Computed properties of Pb3VMnO8 (R3m)

Pb3VMnO8 was built from Sr3VMnO8 (R3m; itself made from Ba3Cr2O8 by substitution) by replacing Sr by Pb.

Method
We optimised the atoms and lattice with plane-wave PBEsol in VASP, keeping the symmetry. We then ran local-orbital LDA+U (SIESTA; U = 4.5 eV on Mn 3d, U = 3 eV on V 3d) on the result. For comparison we relaxed it with the machine-learned potential SevenNet-0.

Computing times, on virtual CPUs of a shared server
Method | k-points | One run
PBEsol (VASP) | 6×6×6 | not given
LDA+U (SIESTA) | 6×6×6 | 2.6 min on 4 CPUs
SCAN (VASP) | 6×6×6 | not given
SevenNet-0 | n/a | under 1 s on 1 CPU
One run is the wall time to compute the 13-atom cell from scratch, at fixed geometry with those k-points, plus any analysis of its bands, orbitals and charges, which differs between methods.

A machine-learned potential finds that this structure, once disturbed, distorts and gains at least 28 meV per atom. Spin-orbit coupling is left out of the properties listed below, though the crystal holds Pb. The formation energy's elemental references include antiferromagnetic fcc Mn. The spins were started parallel, and another order may lie lower.

Structure
The crystal is trigonal, R3m (No. 160, hexagonal axes), with a = 5.623 Å, c = 20.086 Å. Its sites are O 3a (0, 0, 0.3218), 3a (0, 0, 0.6792), 9b (0.5001, 0.0002, 0.2333), 9b (0.1692, 0.3384, 0.1004); V 3a (0, 0, 0.5951); Mn 3a (0, 0, 0.4050); Pb 3a (0, 0, 0.2021), 3a (0, 0, 0.7971), 3a (0, 0, 0.9987). Mn has 4 O at 1.67 to 1.70 Å; V has 4 O at 1.69 to 1.72 Å.

Properties
Property | PBEsol | LDA+U | SevenNet-0
Band gap (eV) | 0.80 | 1.19 | n/a
Formation energy (eV/atom) | −1.665 | n/a | n/a
Spin moment per atom (μB) | 0.15 | 0.15 | n/a
Volume per atom (Å³) | 14.10 | n/a | 15.25

In PBEsol the valence edge is mainly Mn d and O p.

Stability
At 0 K, SevenNet-0 finds it unstable, with imaginary vibration at the zone centre (down to 123i cm⁻¹).